Relaxed structures: LaPtIn3

Biaxial strain was applied to LaPtIn3 in the (001) plane. Positive strain is tensile. Indices refer to the conventional cell of the ordered crystal (I4mm). The atoms and the rest of the lattice relaxed, so that the only stress is the imposed one.

LaPtIn3 (I4mm), relaxed in r2SCAN (our DFT code) (doubtful):
{"group": "I4mm", "cell": {"a": 4.542, "c": 12.042}, "sites": [["In", "2a", 0, 0, 0.4054], ["In", "4b", 0, 0.5, 0.2461], ["La", "2a", 0, 0, 0.0117], ["Pt", "2a", 0, 0, 0.6219]]}

LaPtIn3 (I4mm), relaxed in PBEsol (our DFT code):
{"group": "I4mm", "cell": {"a": 4.449, "c": 12.202}, "sites": [["In", "2a", 0, 0, 0.4039], ["In", "4b", 0, 0.5, 0.2463], ["La", "2a", 0, 0, 0.0181], ["Pt", "2a", 0, 0, 0.6165]]}

LaPtIn3 (I4mm), relaxed in r2SCAN+D3(BJ)-ATM+SOC (our DFT code):
{"group": "I4mm", "cell": {"a": 4.528, "c": 11.955}, "sites": [["In", "2a", 0, 0, 0.4053], ["In", "4b", 0, 0.5, 0.2463], ["La", "2a", 0, 0, 0.0109], ["Pt", "2a", 0, 0, 0.6223]]}

LaPtIn3 (I4mm), relaxed in HISS (our DFT code):
{"group": "I4mm", "cell": {"a": 4.609, "c": 11.624}, "sites": [["In", "2a", 0, 0, 0.4083], ["In", "4b", 0, 0.5, 0.2463], ["La", "2a", 0, 0, 0.9997], ["Pt", "2a", 0, 0, 0.6305]]}

LaPtIn3 (I4mm), relaxed in HSE06 (our DFT code):
{"group": "I4mm", "cell": {"a": 4.623, "c": 11.656}, "sites": [["In", "2a", 0, 0, 0.4085], ["In", "4b", 0, 0.5, 0.2462], ["La", "2a", 0, 0, 0.9997], ["Pt", "2a", 0, 0, 0.6304]]}

LaPtIn3 (I4mm), relaxed in optB88-vdW (CP2K):
{"group": "I4mm", "cell": {"a": 4.529, "c": 12.494}, "sites": [["In", "2a", 0, 0, 0.4041], ["In", "4b", 0, 0.5, 0.2457], ["La", "2a", 0, 0, 0.0199], ["Pt", "2a", 0, 0, 0.6156]]}

LaPtIn3 (I4mm), -2% biaxial strain in the (001) plane, relaxed in r2SCAN (our DFT code):
{"group": "I4mm", "cell": {"a": 4.435, "c": 12.461}, "sites": [["In", "2a", 0, 0, 0.4035], ["In", "4b", 0, 0.5, 0.2463], ["La", "2a", 0, 0, 0.0209], ["Pt", "2a", 0, 0, 0.614]]}

LaPtIn3 (I4mm), -2% biaxial strain in the (001) plane, relaxed in PBEsol (our DFT code):
{"group": "I4mm", "cell": {"a": 4.362, "c": 12.519}, "sites": [["In", "2a", 0, 0, 0.4031], ["In", "4b", 0, 0.5, 0.2463], ["La", "2a", 0, 0, 0.0239], ["Pt", "2a", 0, 0, 0.6115]]}

LaPtIn3 (I4mm), -2% biaxial strain in the (001) plane, relaxed in r2SCAN+D3(BJ)-ATM+SOC (our DFT code):
{"group": "I4mm", "cell": {"a": 4.425, "c": 12.38}, "sites": [["In", "2a", 0, 0, 0.4036], ["In", "4b", 0, 0.5, 0.2465], ["La", "2a", 0, 0, 0.0202], ["Pt", "2a", 0, 0, 0.6144]]}

LaPtIn3 (I4mm), -2% biaxial strain in the (001) plane, relaxed in HISS (our DFT code):
{"group": "I4mm", "cell": {"a": 4.516, "c": 12.001}, "sites": [["In", "2a", 0, 0, 0.4057], ["In", "4b", 0, 0.5, 0.2464], ["La", "2a", 0, 0, 0.0103], ["Pt", "2a", 0, 0, 0.6223]]}

LaPtIn3 (I4mm), -2% biaxial strain in the (001) plane, relaxed in HSE06 (our DFT code):
{"group": "I4mm", "cell": {"a": 4.531, "c": 12.044}, "sites": [["In", "2a", 0, 0, 0.4059], ["In", "4b", 0, 0.5, 0.2461], ["La", "2a", 0, 0, 0.0111], ["Pt", "2a", 0, 0, 0.6219]]}

LaPtIn3 (I4mm), -1% biaxial strain in the (001) plane, relaxed in r2SCAN (our DFT code):
{"group": "I4mm", "cell": {"a": 4.48, "c": 12.305}, "sites": [["In", "2a", 0, 0, 0.4041], ["In", "4b", 0, 0.5, 0.2462], ["La", "2a", 0, 0, 0.018], ["Pt", "2a", 0, 0, 0.6167]]}

LaPtIn3 (I4mm), -1% biaxial strain in the (001) plane, relaxed in PBEsol (our DFT code):
{"group": "I4mm", "cell": {"a": 4.407, "c": 12.355}, "sites": [["In", "2a", 0, 0, 0.4034], ["In", "4b", 0, 0.5, 0.2463], ["La", "2a", 0, 0, 0.0212], ["Pt", "2a", 0, 0, 0.6139]]}

LaPtIn3 (I4mm), -1% biaxial strain in the (001) plane, relaxed in r2SCAN+D3(BJ)-ATM+SOC (our DFT code):
{"group": "I4mm", "cell": {"a": 4.471, "c": 12.217}, "sites": [["In", "2a", 0, 0, 0.4041], ["In", "4b", 0, 0.5, 0.2463], ["La", "2a", 0, 0, 0.0171], ["Pt", "2a", 0, 0, 0.6172]]}

LaPtIn3 (I4mm), -1% biaxial strain in the (001) plane, relaxed in HISS (our DFT code):
{"group": "I4mm", "cell": {"a": 4.562, "c": 11.805}, "sites": [["In", "2a", 0, 0, 0.4073], ["In", "4b", 0, 0.5, 0.2465], ["La", "2a", 0, 0, 0.0041], ["Pt", "2a", 0, 0, 0.6268]]}

LaPtIn3 (I4mm), -1% biaxial strain in the (001) plane, relaxed in HSE06 (our DFT code):
{"group": "I4mm", "cell": {"a": 4.578, "c": 11.833}, "sites": [["In", "2a", 0, 0, 0.4075], ["In", "4b", 0, 0.5, 0.2463], ["La", "2a", 0, 0, 0.0042], ["Pt", "2a", 0, 0, 0.6268]]}

LaPtIn3 (I4mm), +1% biaxial strain in the (001) plane, relaxed in r2SCAN (our DFT code):
{"group": "I4mm", "cell": {"a": 4.571, "c": 11.903}, "sites": [["In", "2a", 0, 0, 0.4062], ["In", "4b", 0, 0.5, 0.2462], ["La", "2a", 0, 0, 0.0078], ["Pt", "2a", 0, 0, 0.6248]]}

LaPtIn3 (I4mm), +1% biaxial strain in the (001) plane, relaxed in PBEsol (our DFT code):
{"group": "I4mm", "cell": {"a": 4.496, "c": 11.995}, "sites": [["In", "2a", 0, 0, 0.4048], ["In", "4b", 0, 0.5, 0.2464], ["La", "2a", 0, 0, 0.013], ["Pt", "2a", 0, 0, 0.6205]]}

LaPtIn3 (I4mm), +1% biaxial strain in the (001) plane, relaxed in r2SCAN+D3(BJ)-ATM+SOC (our DFT code):
{"group": "I4mm", "cell": {"a": 4.561, "c": 11.809}, "sites": [["In", "2a", 0, 0, 0.406], ["In", "4b", 0, 0.5, 0.2463], ["La", "2a", 0, 0, 0.0073], ["Pt", "2a", 0, 0, 0.6251]]}

LaPtIn3 (I4mm), +1% biaxial strain in the (001) plane, relaxed in HISS (our DFT code):
{"group": "I4mm", "cell": {"a": 4.654, "c": 11.489}, "sites": [["In", "2a", 0, 0, 0.4087], ["In", "4b", 0, 0.5, 0.2459], ["La", "2a", 0, 0, 0.9973], ["Pt", "2a", 0, 0, 0.6333]]}

LaPtIn3 (I4mm), +1% biaxial strain in the (001) plane, relaxed in HSE06 (our DFT code):
{"group": "I4mm", "cell": {"a": 4.67, "c": 11.516}, "sites": [["In", "2a", 0, 0, 0.4089], ["In", "4b", 0, 0.5, 0.2458], ["La", "2a", 0, 0, 0.9974], ["Pt", "2a", 0, 0, 0.6333]]}

LaPtIn3 (I4mm), +2% biaxial strain in the (001) plane, relaxed in r2SCAN (our DFT code) (doubtful):
{"group": "I4mm", "cell": {"a": 4.616, "c": 11.712}, "sites": [["In", "2a", 0, 0, 0.4069], ["In", "4b", 0, 0.5, 0.2462], ["La", "2a", 0, 0, 0.0034], ["Pt", "2a", 0, 0, 0.6284]]}

LaPtIn3 (I4mm), +2% biaxial strain in the (001) plane, relaxed in PBEsol (our DFT code):
{"group": "I4mm", "cell": {"a": 4.54, "c": 11.766}, "sites": [["In", "2a", 0, 0, 0.4059], ["In", "4b", 0, 0.5, 0.2467], ["La", "2a", 0, 0, 0.0067], ["Pt", "2a", 0, 0, 0.6251]]}

LaPtIn3 (I4mm), +2% biaxial strain in the (001) plane, relaxed in r2SCAN+D3(BJ)-ATM+SOC (our DFT code):
{"group": "I4mm", "cell": {"a": 4.606, "c": 11.63}, "sites": [["In", "2a", 0, 0, 0.4066], ["In", "4b", 0, 0.5, 0.2463], ["La", "2a", 0, 0, 0.0034], ["Pt", "2a", 0, 0, 0.6285]]}

LaPtIn3 (I4mm), +2% biaxial strain in the (001) plane, relaxed in HISS (our DFT code):
{"group": "I4mm", "cell": {"a": 4.7, "c": 11.348}, "sites": [["In", "2a", 0, 0, 0.4088], ["In", "4b", 0, 0.5, 0.2454], ["La", "2a", 0, 0, 0.9957], ["Pt", "2a", 0, 0, 0.6359]]}

LaPtIn3 (I4mm), +2% biaxial strain in the (001) plane, relaxed in HSE06 (our DFT code):
{"group": "I4mm", "cell": {"a": 4.716, "c": 11.377}, "sites": [["In", "2a", 0, 0, 0.409], ["In", "4b", 0, 0.5, 0.2453], ["La", "2a", 0, 0, 0.9957], ["Pt", "2a", 0, 0, 0.6359]]}

LaPtIn3 (I4mm), +2% biaxial strain in the (001) plane, relaxed in optB88-vdW (CP2K):
{"group": "I4mm", "cell": {"a": 4.62, "c": 12.045}, "sites": [["In", "2a", 0, 0, 0.4063], ["In", "4b", 0, 0.5, 0.246], ["La", "2a", 0, 0, 0.0086], ["Pt", "2a", 0, 0, 0.6242]]}

LaPtIn3 (I4mm), +2% biaxial strain in the (001) plane, other dimensions held, relaxed in r2SCAN (our DFT code):
{"group": "I4mm", "cell": {"a": 4.616, "c": 12.126}, "sites": [["In", "2a", 0, 0, 0.4068], ["In", "4b", 0, 0.5, 0.2449], ["La", "2a", 0, 0, 0.0105], ["Pt", "2a", 0, 0, 0.624]]}

LaPtIn3 (I4mm), +2% biaxial strain in the (001) plane, other dimensions held, relaxed in PBEsol (our DFT code):
{"group": "I4mm", "cell": {"a": 4.54, "c": 12.19}, "sites": [["In", "2a", 0, 0, 0.4051], ["In", "4b", 0, 0.5, 0.2451], ["La", "2a", 0, 0, 0.0162], ["Pt", "2a", 0, 0, 0.6197]]}

LaPtIn3 (I4mm), +2% biaxial strain in the (001) plane, other dimensions held, relaxed in r2SCAN+D3(BJ)-ATM+SOC (our DFT code):
{"group": "I4mm", "cell": {"a": 4.606, "c": 12.012}, "sites": [["In", "2a", 0, 0, 0.4067], ["In", "4b", 0, 0.5, 0.2452], ["La", "2a", 0, 0, 0.0094], ["Pt", "2a", 0, 0, 0.6246]]}

LaPtIn3 (I4mm), +2% biaxial strain in the (001) plane, other dimensions held, relaxed in HISS (our DFT code):
{"group": "I4mm", "cell": {"a": 4.7, "c": 11.626}, "sites": [["In", "2a", 0, 0, 0.41], ["In", "4b", 0, 0.5, 0.245], ["La", "2a", 0, 0, 0.997], ["Pt", "2a", 0, 0, 0.634]]}

LaPtIn3 (I4mm), +2% biaxial strain in the (001) plane, other dimensions held, relaxed in HSE06 (our DFT code):
{"group": "I4mm", "cell": {"a": 4.716, "c": 11.654}, "sites": [["In", "2a", 0, 0, 0.4102], ["In", "4b", 0, 0.5, 0.2449], ["La", "2a", 0, 0, 0.997], ["Pt", "2a", 0, 0, 0.6341]]}
